Relaxed structures: PtAl2

Films of PtAl2 with (110) faces were cut to different thicknesses. Each has the bulk's composition, and bare surfaces. The in-plane lattice was held at the bulk's, and all atoms relaxed.

The (110) surface of PtAl2 (Fm-3m), 4.2 Å film, relaxed in PBE (VASP):
6
Lattice="4.2036 0 0 0 5.9448 0 0 0 15.1045" pbc="T T F"
Al 0 1.542 6.545
Al 0 4.403 6.545
Pt 2.102 2.972 6.607
Pt 0 0 8.497
Al 2.102 1.431 8.56
Al 2.102 4.514 8.56

The (110) surface of PtAl2 (Fm-3m), 8.4 Å film, relaxed in PBE (VASP):
12
Lattice="4.2036 0 0 0 5.9448 0 0 0 19.3136" pbc="T T F"
Al 0 1.578 6.608
Pt 2.102 2.972 6.594
Al 0 4.367 6.608
Pt 0 0 8.57
Al 2.102 1.49 8.636
Al 2.102 4.455 8.636
Al 0 1.482 10.678
Pt 2.102 2.972 10.744
Al 0 4.462 10.678
Pt 0 0 12.72
Al 2.102 1.395 12.706
Al 2.102 4.55 12.706

The (110) surface of PtAl2 (Fm-3m), 12.6 Å film, relaxed in PBE (VASP):
18
Lattice="4.2036 0 0 0 5.9448 0 0 0 23.5227" pbc="T T F"
Al 0 1.575 6.599
Pt 2.102 2.972 6.59
Al 0 4.37 6.599
Pt 0 0 8.567
Al 2.102 1.492 8.632
Al 2.102 4.453 8.632
Al 0 1.486 10.703
Pt 2.102 2.972 10.723
Al 0 4.458 10.703
Pt 0 0 12.8
Al 2.102 1.486 12.82
Al 2.102 4.459 12.82
Al 0 1.481 14.891
Al 0 4.464 14.891
Pt 2.102 2.972 14.956
Pt 0 0 16.933
Al 2.102 1.398 16.924
Al 2.102 4.547 16.924

The (110) surface of PtAl2 (Fm-3m), 16.8 Å film, relaxed in PBE (VASP):
24
Lattice="4.2036 0 0 0 5.9448 0 0 0 27.7317" pbc="T T F"
Al 0 1.566 6.6
Pt 2.102 2.972 6.573
Al 0 4.379 6.6
Pt 0 0 8.577
Al 2.102 1.493 8.619
Al 2.102 4.452 8.619
Al 0 1.478 10.7
Pt 2.102 2.972 10.713
Al 0 4.467 10.7
Pt 0 0 12.809
Al 2.102 1.486 12.815
Al 2.102 4.458 12.815
Al 0 1.486 14.917
Pt 2.102 2.972 14.922
Al 0 4.459 14.917
Pt 0 0 17.019
Al 2.102 1.495 17.032
Al 2.102 4.45 17.032
Al 0 1.48 19.112
Al 0 4.465 19.112
Pt 2.102 2.972 19.154
Al 2.102 1.406 21.132
Al 2.102 4.538 21.132
Pt 0 0 21.159
